Relaxed structures: Li2TaNbO6

In Li2TaNbO6, one Nb atom in 4 was replaced by Ti or Sn. All runs used one cell of 40 atoms, in which the atoms and the lattice relaxed.

Sn substituting for Nb in Li2TaNbO6 (R3), 1 in 4, spin-polarized, relaxed in PBEsol (VASP):
{"group": "R3", "cell": {"a": 10.296, "c": 13.849}, "sites": [["Li", "3a", 0, 0, 0.2191], ["Li", "3a", 0, 0, 0.72], ["Li", "9b", 0.0001, 0.4999, 0.7193], ["Li", "9b", 0.167, 0.8326, 0.5549], ["Nb", "9b", 0.0001, 0.5001, 0.5017], ["O", "9b", 0.0227, 0.1786, 0.4334], ["O", "9b", 0.023, 0.3511, 0.9333], ["O", "9b", 0.0235, 0.6708, 0.4346], ["O", "9b", 0.0249, 0.8525, 0.9346], ["O", "9b", 0.148, 0.4771, 0.4348], ["O", "9b", 0.1487, 0.6722, 0.9341], ["O", "9b", 0.1614, 0.0195, 0.101], ["O", "9b", 0.1636, 0.1481, 0.6049], ["Sn", "3a", 0, 0, 0.5097], ["Ta", "3a", 0, 0, 0.0027], ["Ta", "9b", 0.0054, 0.5002, 0.0046]]}
